Relaxed structures: Zr2Ni2P3

In Zr2Ni2P3, one Ni atom in 8 (site 1 of 2) was replaced by Al, Pd or Au. All runs used one cell of 28 atoms, in which the atoms and the lattice relaxed.

Zr2Ni2P3 (P-1), relaxed in r2SCAN:
{"group": "P-1", "cell": {"a": 3.661, "b": 6.973, "c": 8.798, "alpha": 81.02, "beta": 78.0, "gamma": 74.79}, "sites": [["Ni", "2i", 0.09, 0.9839, 0.8364], ["Ni", "2i", 0.4516, 0.2832, 0.8137], ["P", "2i", 0.1076, 0.7485, 0.0364], ["P", "2i", 0.3374, 0.0129, 0.3124], ["P", "2i", 0.4101, 0.5442, 0.6352], ["Zr", "2i", 0.1027, 0.2438, 0.5507], ["Zr", "2i", 0.2383, 0.3704, 0.153]]}

Zr2Ni2P3 (P-1), relaxed in PBEsol:
{"group": "P-1", "cell": {"a": 3.637, "b": 6.905, "c": 8.719, "alpha": 81.43, "beta": 77.98, "gamma": 74.74}, "sites": [["Ni", "2i", 0.0915, 0.9814, 0.8359], ["Ni", "2i", 0.4519, 0.2831, 0.8131], ["P", "2i", 0.1073, 0.7485, 0.0367], ["P", "2i", 0.336, 0.0143, 0.3136], ["P", "2i", 0.4092, 0.5472, 0.6339], ["Zr", "2i", 0.1016, 0.2448, 0.552], ["Zr", "2i", 0.2373, 0.372, 0.1534]]}

Al substituting for Ni (site 1 of 2) in Zr2Ni2P3 (P-1), 1 in 8, relaxed in r2SCAN:
28
Lattice="-6.7759 1.8244 -0.0326 -0.0001 7.2975 -0.0001 -0.9323 -1.8243 -8.6768" pbc="T T T"
P -2.6 1.825 -8.35
P -2.672 5.473 -8.42
Zr -5.03 1.85 -7.385
Zr -5.058 5.444 -7.377
Ni -7.447 3.647 -7.333
Al -7.443 7.305 -7.305
Ni -2.681 3.668 -7.054
Ni -2.673 -0.018 -7.047
P -7.328 1.886 -5.946
P -7.338 5.417 -5.95
P -4.368 -0.003 -5.6
P -4.331 3.651 -5.568
Zr -2.258 1.822 -4.785
Zr -2.212 5.476 -4.736
Zr -5.495 1.815 -3.908
Zr -5.5 5.484 -3.909
P -3.382 3.648 -3.134
P -3.389 7.297 -3.125
P -0.364 1.825 -2.725
P -0.378 5.47 -2.693
Ni -5.038 3.665 -1.651
Ni -5.049 7.278 -1.646
Ni -0.24 0.006 -1.4
Zr -2.604 1.854 -1.354
Ni -0.259 3.641 -1.399
Zr -2.653 5.447 -1.342
P -5.023 1.823 -0.434
P -5.103 5.47 -0.358

Al substituting for Ni (site 1 of 2) in Zr2Ni2P3 (P-1), 1 in 8, relaxed in PBEsol:
28
Lattice="-6.7142 1.8169 0.0078 -0.0012 7.2632 -0.0006 -0.8721 -1.815 -8.5618" pbc="T T T"
P -2.609 5.447 -8.288
P -2.534 1.818 -8.224
Zr -4.936 1.837 -7.259
Ni -7.319 3.631 -7.2
Zr -4.963 5.426 -7.249
Al -7.295 7.272 -7.167
Ni -2.619 -0.014 -6.934
Ni -2.628 3.648 -6.937
P -7.212 1.887 -5.817
P -7.224 5.384 -5.822
P -4.301 -0.001 -5.469
P -4.272 3.635 -5.44
Zr -2.201 1.812 -4.723
Zr -2.151 5.452 -4.681
Zr -5.43 1.807 -3.815
Zr -5.435 5.459 -3.82
P -3.324 3.634 -3.11
P -3.326 7.26 -3.095
P -0.359 1.816 -2.694
P -0.374 5.446 -2.66
Ni -4.974 3.651 -1.617
Ni -4.985 7.243 -1.611
Ni -0.25 0.007 -1.37
Ni -0.271 3.624 -1.377
Zr -2.584 1.842 -1.327
Zr -2.635 5.424 -1.312
P -4.963 1.817 -0.416
P -5.05 5.445 -0.33

Pd substituting for Ni (site 1 of 2) in Zr2Ni2P3 (P-1), 1 in 8, relaxed in r2SCAN:
28
Lattice="-6.7712 1.8386 -0.0127 0.0004 7.3558 -0.0005 -0.906 -1.8384 -8.5892" pbc="T T T"
P -2.586 1.84 -8.278
P -2.662 5.516 -8.321
Zr -5.033 1.846 -7.283
Zr -5.046 5.511 -7.288
Ni -7.427 3.676 -7.206
Pd -7.402 7.359 -7.204
Ni -2.685 0.006 -6.994
Ni -2.675 3.672 -6.99
P -7.299 1.924 -5.842
P -7.308 5.433 -5.846
P -4.269 -0.004 -5.465
P -4.265 3.683 -5.465
Zr -2.172 1.837 -4.723
Zr -2.15 5.519 -4.713
Zr -5.517 5.51 -3.854
Zr -5.508 1.846 -3.839
P -3.408 3.688 -3.149
P -3.414 7.344 -3.148
P -0.352 1.84 -2.672
P -0.366 5.515 -2.677
Ni -4.993 3.701 -1.625
Ni -5.01 7.334 -1.634
Ni -0.264 -0.002 -1.402
Ni -0.259 3.68 -1.398
Zr -2.623 1.848 -1.34
Zr -2.647 5.507 -1.323
P -5.034 1.839 -0.429
P -5.101 5.516 -0.327

Pd substituting for Ni (site 1 of 2) in Zr2Ni2P3 (P-1), 1 in 8, relaxed in PBEsol:
28
Lattice="-6.7051 1.8257 0.0146 0.0002 7.3033 -0.0006 -0.8626 -1.8252 -8.5135" pbc="T T T"
P -2.528 1.827 -8.196
P -2.601 5.477 -8.237
Zr -4.942 1.833 -7.198
Zr -4.956 5.471 -7.201
Ni -7.31 3.65 -7.116
Pd -7.287 7.307 -7.111
Ni -2.626 0.004 -6.919
Ni -2.617 3.648 -6.916
P -7.193 1.91 -5.756
P -7.202 5.395 -5.761
P -4.223 -0.003 -5.39
P -4.22 3.656 -5.391
Zr -2.143 1.825 -4.687
Zr -2.119 5.48 -4.677
Zr -5.428 1.831 -3.773
Zr -5.438 5.473 -3.788
P -3.345 3.661 -3.118
P -3.349 7.292 -3.116
P -0.35 1.827 -2.662
P -0.362 5.476 -2.663
Ni -4.942 3.675 -1.596
Ni -4.955 7.281 -1.601
Ni -0.274 -0.001 -1.391
Ni -0.268 3.653 -1.389
Zr -2.604 1.836 -1.324
Zr -2.628 5.467 -1.306
P -4.986 1.827 -0.406
P -5.05 5.477 -0.306

Au substituting for Ni (site 1 of 2) in Zr2Ni2P3 (P-1), 1 in 8, relaxed in r2SCAN:
28
Lattice="-6.7911 1.8388 -0.026 0.0014 7.3606 0.0001 -0.9262 -1.8405 -8.6383" pbc="T T T"
P -2.716 5.518 -8.394
P -2.609 1.841 -8.322
Zr -5.059 1.857 -7.335
Ni -7.468 3.675 -7.273
Zr -5.076 5.502 -7.34
Au -7.387 7.366 -7.231
Ni -2.719 0.003 -7.049
Ni -2.697 3.675 -7.04
P -7.327 1.979 -5.839
P -7.343 5.38 -5.847
P -4.311 -0.008 -5.525
P -4.313 3.687 -5.531
Zr -2.247 1.838 -4.761
Zr -2.189 5.522 -4.737
Zr -5.506 1.847 -3.855
Zr -5.513 5.51 -3.875
P -3.402 3.695 -3.148
P -3.411 7.343 -3.148
P -0.352 1.849 -2.692
P -0.367 5.51 -2.696
Ni -5.032 7.326 -1.654
Ni -5.014 3.713 -1.642
Ni -0.284 -0.003 -1.436
Zr -2.618 1.861 -1.355
Ni -0.257 3.682 -1.398
Zr -2.648 5.499 -1.335
P -5.043 1.839 -0.501
P -5.115 5.518 -0.34

Au substituting for Ni (site 1 of 2) in Zr2Ni2P3 (P-1), 1 in 8, relaxed in PBEsol:
28
Lattice="-6.7267 1.8293 0.0089 0.0014 7.3223 0 -0.8734 -1.8308 -8.5341" pbc="T T T"
P -2.649 5.49 -8.278
P -2.547 1.831 -8.207
Zr -4.963 1.846 -7.221
Ni -7.342 3.656 -7.157
Zr -4.979 5.475 -7.223
Au -7.265 7.327 -7.11
Ni -2.654 0.001 -6.941
Ni -2.637 3.659 -6.934
P -7.22 1.97 -5.73
P -7.235 5.35 -5.738
P -4.255 -0.007 -5.415
P -4.258 3.667 -5.419
Zr -2.202 1.828 -4.706
Zr -2.142 5.494 -4.685
Zr -5.432 1.835 -3.768
Zr -5.44 5.484 -3.79
P -3.341 3.676 -3.119
P -3.348 7.305 -3.115
P -0.348 1.84 -2.671
P -0.36 5.481 -2.67
Ni -4.954 3.695 -1.609
Ni -4.968 7.286 -1.615
Ni -0.296 -0.002 -1.417
Ni -0.267 3.662 -1.379
Zr -2.599 1.852 -1.333
Zr -2.629 5.47 -1.31
P -4.993 1.83 -0.476
P -5.059 5.489 -0.316
